MnFeCo2 (Immm)

The starting structure is that of Fe (Im-3m), with 1/2 of the Fe replaced by Co and 1/4 of the Fe replaced by Mn in one ordered arrangement.

Method
We optimised the atoms and lattice with plane-wave PBE in Quantum ESPRESSO, keeping the symmetry. We then ran PBEsol (VASP) on the result.

Computing times, on virtual CPUs of a shared server
Method | k-points | One run
PBE (Quantum ESPRESSO) | 15×15×15 | 3.8 min on 16 CPUs
PBEsol (VASP) | 15×15×15 | not given
One run is the wall time to compute the 4-atom cell from scratch, at fixed geometry with those k-points, plus any analysis of its bands, orbitals and charges, which differs between methods.

The density of states is a broadened average over interpolated bands, and can be 20% or more from the value at the Fermi level itself. The formation energy's elemental references include antiferromagnetic fcc Mn. The Fermi velocity is from interpolated bands, which at times puts it 10 to 20% too low. Bulk MnFeCo2 was computed with parallel spins. At its relaxed geometry under PBE, the lower of two antiparallel starts ends about 120 meV per magnetic atom higher, and no other order was tried.

Structure
Orthorhombic, Immm (No. 71), with a = 2.836 Å, b = 4.073 Å, c = 8.051 Å
Mn 2d (0, 1/2, 0)
Fe 2b (1/2, 0, 0)
Co 4i (0, 0, 0.247)

Stability
In PBE it is unstable against its elements.

Properties
Formation energy (eV/atom): PBE gives 0.054
Spin moment per atom (μB): PBE gives 2.22, PBEsol gives 2.18
Volume per atom (Å³): PBE gives 11.63
Density of states at E_F (states/eV per atom): PBE gives 0.88, PBEsol gives 1.04
Mean Fermi velocity (10⁵ m/s): PBE gives 3.0, PBEsol gives 2.8

It has no band gap in PBE, and the states at the Fermi level are mainly Co d, Mn d and Fe d. In VASP, PBE gives a density of states at E_F of 1.00 states/eV per atom. The machine-learned potential MACE-MPA-0 has no result, as its cell changes shape by over a third as it relaxes. The force field MEAM has no result, as it relaxes the parent to another structure.